Relaxed structures: RhPt5In2

In RhPt5In2, one Rh atom in 4 was replaced by Co, Ir or Au. All runs used one cell of 32 atoms, in which the atoms and the lattice relaxed.

RhPt5In2 (Pbam), relaxed in r2SCAN:
{"group": "Pbam", "cell": {"a": 5.67, "b": 11.351, "c": 3.977}, "sites": [["In", "4h", 0.2425, 0.8762, 0.5], ["Pt", "2c", 0, 0.5, 0], ["Pt", "4g", 0.0069, 0.2493, 0], ["Pt", "4h", 0.2462, 0.6235, 0.5], ["Rh", "2a", 0, 0, 0]]}

RhPt5In2 (Pbam), relaxed in PBEsol:
{"group": "Pbam", "cell": {"a": 5.64, "b": 11.291, "c": 3.954}, "sites": [["In", "4h", 0.2419, 0.8765, 0.5], ["Pt", "2c", 0, 0.5, 0], ["Pt", "4g", 0.0078, 0.2494, 0], ["Pt", "4h", 0.2454, 0.624, 0.5], ["Rh", "2a", 0, 0, 0]]}

Co substituting for Rh in RhPt5In2 (Pbam), 1 in 4, spin-polarized, relaxed in r2SCAN:
{"group": "C2/m", "cell": {"a": 11.323, "b": 7.958, "c": 11.345, "beta": 90.35}, "sites": [["Co", "2a", 0, 0, 0], ["In", "8j", 0.1245, 0.254, 0.8749], ["In", "8j", 0.1281, 0.2494, 0.3754], ["Pt", "2c", 0, 0, 0.5], ["Pt", "2d", 0, 0.5, 0.5], ["Pt", "4i", 0.0005, 0, 0.2439], ["Pt", "4i", 0.0032, 0.5, 0.2485], ["Pt", "4i", 0.2459, 0, 0.9973], ["Pt", "4i", 0.2475, 0, 0.7488], ["Pt", "4i", 0.2496, 0.5, 0.7498], ["Pt", "8j", 0.1227, 0.25, 0.6234], ["Pt", "8j", 0.1232, 0.2472, 0.1204], ["Rh", "2b", 0, 0.5, 0], ["Rh", "4i", 0.25, 0, 0.4998]]}

Co substituting for Rh in RhPt5In2 (Pbam), 1 in 4, spin-polarized, relaxed in PBEsol:
{"group": "C2/m", "cell": {"a": 11.258, "b": 7.907, "c": 11.275, "beta": 90.26}, "sites": [["Co", "2a", 0, 0, 0], ["In", "8j", 0.1227, 0.2515, 0.8763], ["In", "8j", 0.1285, 0.2494, 0.3759], ["Pt", "2c", 0, 0, 0.5], ["Pt", "2d", 0, 0.5, 0.5], ["Pt", "4i", 0.002, 0, 0.2449], ["Pt", "4i", 0.0036, 0.5, 0.2486], ["Pt", "4i", 0.2468, 0, 0.9982], ["Pt", "4i", 0.2472, 0, 0.7493], ["Pt", "4i", 0.2478, 0.5, 0.7502], ["Pt", "8j", 0.1225, 0.2499, 0.6242], ["Pt", "8j", 0.1246, 0.2475, 0.1216], ["Rh", "2b", 0, 0.5, 0], ["Rh", "4i", 0.25, 0.5, 0.5002]]}

Ir substituting for Rh in RhPt5In2 (Pbam), 1 in 4, relaxed in r2SCAN:
{"group": "C2/m", "cell": {"a": 11.343, "b": 7.956, "c": 11.352, "beta": 90.03}, "sites": [["In", "8j", 0.123, 0.2523, 0.8751], ["In", "8j", 0.1283, 0.2494, 0.3761], ["Ir", "2a", 0, 0, 0], ["Pt", "2c", 0, 0, 0.5], ["Pt", "2d", 0, 0.5, 0.5], ["Pt", "4i", 0.0018, 0, 0.2481], ["Pt", "4i", 0.0033, 0.5, 0.2494], ["Pt", "4i", 0.2476, 0.5, 0.7485], ["Pt", "4i", 0.248, 0, 0.7492], ["Pt", "4i", 0.2491, 0, 0.999], ["Pt", "8j", 0.1232, 0.2497, 0.6234], ["Pt", "8j", 0.1256, 0.2498, 0.1226], ["Rh", "2b", 0, 0.5, 0], ["Rh", "4i", 0.2496, 0.5, 0.4996]]}

Ir substituting for Rh in RhPt5In2 (Pbam), 1 in 4, relaxed in PBEsol:
{"group": "C2/m", "cell": {"a": 11.282, "b": 7.915, "c": 11.291, "beta": 90.05}, "sites": [["In", "8j", 0.1226, 0.2524, 0.8754], ["In", "8j", 0.1288, 0.2495, 0.3764], ["Ir", "2a", 0, 0, 0], ["Pt", "2c", 0, 0, 0.5], ["Pt", "2d", 0, 0.5, 0.5], ["Pt", "4i", 0.0025, 0, 0.2482], ["Pt", "4i", 0.0039, 0.5, 0.2495], ["Pt", "4i", 0.247, 0.5, 0.7486], ["Pt", "4i", 0.2472, 0, 0.7492], ["Pt", "4i", 0.2491, 0, 0.999], ["Pt", "8j", 0.1226, 0.2497, 0.6239], ["Pt", "8j", 0.1262, 0.2498, 0.1232], ["Rh", "2b", 0, 0.5, 0], ["Rh", "4i", 0.2497, 0.5, 0.4996]]}

Au substituting for Rh in RhPt5In2 (Pbam), 1 in 4, relaxed in r2SCAN:
{"group": "C2/m", "cell": {"a": 11.353, "b": 7.993, "c": 11.366, "beta": 90.52}, "sites": [["Au", "2a", 0, 0, 0], ["In", "8j", 0.124, 0.2549, 0.8739], ["In", "8j", 0.1278, 0.2517, 0.3767], ["Pt", "2c", 0, 0, 0.5], ["Pt", "2d", 0, 0.5, 0.5], ["Pt", "4i", 0.0021, 0.5, 0.2502], ["Pt", "4i", 0.0028, 0, 0.252], ["Pt", "4i", 0.2467, 0, 0.7495], ["Pt", "4i", 0.2486, 0.5, 0.9996], ["Pt", "4i", 0.2496, 0.5, 0.7472], ["Pt", "8j", 0.1244, 0.2501, 0.6229], ["Pt", "8j", 0.1266, 0.2512, 0.1253], ["Rh", "2b", 0, 0.5, 0], ["Rh", "4i", 0.2491, 0, 0.4996]]}

Au substituting for Rh in RhPt5In2 (Pbam), 1 in 4, relaxed in PBEsol:
{"group": "C2/m", "cell": {"a": 11.294, "b": 7.947, "c": 11.304, "beta": 90.52}, "sites": [["Au", "2a", 0, 0, 0], ["In", "8j", 0.1236, 0.2548, 0.8743], ["In", "8j", 0.1282, 0.2514, 0.377], ["Pt", "2c", 0, 0, 0.5], ["Pt", "2d", 0, 0.5, 0.5], ["Pt", "4i", 0.0026, 0.5, 0.2504], ["Pt", "4i", 0.0031, 0, 0.2519], ["Pt", "4i", 0.2463, 0, 0.7494], ["Pt", "4i", 0.2489, 0.5, 0.9999], ["Pt", "4i", 0.249, 0.5, 0.7476], ["Pt", "8j", 0.1239, 0.2502, 0.6234], ["Pt", "8j", 0.127, 0.2513, 0.1257], ["Rh", "2b", 0, 0.5, 0], ["Rh", "4i", 0.2493, 0, 0.4996]]}
